Cu4Ge2Se5S (P1)

This crystal was modelled from Cu2GeSe3 (Cc) by replacing 16.7% of the Se by S in an ordered pattern.

r2SCAN: meta-GGA DFT (our DFT code), gave the structure
HSE06: hybrid DFT (our DFT code), relaxed for itself
PBEsol: plane-wave DFT (our DFT code), relaxed for itself

Computing times, on virtual CPUs of a shared AMD EPYC server
Method | k-points | One run
r2SCAN (our DFT code) | 5×5×4 | 4.2 min on 1 CPU
PBEsol (our DFT code) | 5×5×4 | 3.1 min on 1 CPU
r2SCAN+D3(BJ)-ATM (our DFT code) | 5×5×4 | 2.3 min on 2 CPUs
TM (VASP) | 5×5×4 | not given
HSE12s (our DFT code) | 3×3×3 | 3 min on 2 CPUs
HSE06 (our DFT code) | 3×3×3 | 2.5 min on 2 CPUs
One run is the wall time to compute the 12-atom cell from scratch, at fixed geometry with those k-points, plus any analysis of its bands, orbitals and charges, which differs between methods. Semilocal runs correct the energies, forces and stresses of HSE12s (our DFT code) and HSE06 (our DFT code) for a coarse k-mesh, and a single run's time leaves them out.

The formation energy's elemental references include the S8 molecule. The HSE06 k-mesh is coarse, which can put its gap about 0.1 eV off. A review of the runs doubts the band gap from TM (VASP), as the k-points may have missed a band edge, or a crossing of bands.

The crystal is triclinic (P1). Its primitive cell in fractional coordinates:
a, b, c = 6.757, 6.764, 6.752 Å; α, β, γ = 99.63°, 99.21°, 120.31°
Cu 0.942 0.1128 0.0111
Cu 0.0842 0.9164 0.4993
Cu 0.7602 0.2661 0.5015
Cu 0.2668 0.7421 0.0115
Ge 0.6048 0.4401 0.0227
Ge 0.4353 0.6112 0.5142
S 0.3052 0.4697 0.1374
Se 0.4628 0.2974 0.6308
Se 0.1378 0.6377 0.6349
Se 0.6335 0.1362 0.1295
Se 0.9799 0.8109 0.1258
Se 0.8096 0.9816 0.6301

At 0 K, the machine-learned potential SevenNet-0+D3(BJ) finds no imaginary vibration at the zone centre. Its r2SCAN energy of mixing from Cu2GeSe3 and Cu2GeS3 in the Cc structure is +11 meV/atom.

Property | r2SCAN | HSE06 | PBEsol
Band gap (eV) | 0.10 | 0.70 | 0.00
Formation energy (eV/atom) | −0.305 | −0.357 | −0.240
Volume per atom (Å³) | 20.97 | 21.24 | 20.58
Harmonic-mean electron mass (m_e) | n/a | 0.105 | n/a
Harmonic-mean hole mass (m_e) | n/a | 0.24 | n/a

The r2SCAN gap is so narrow that the bands may be crossed or inverted. The hybrid HSE12s in our DFT code disagrees on the band gap, giving 0.97 eV.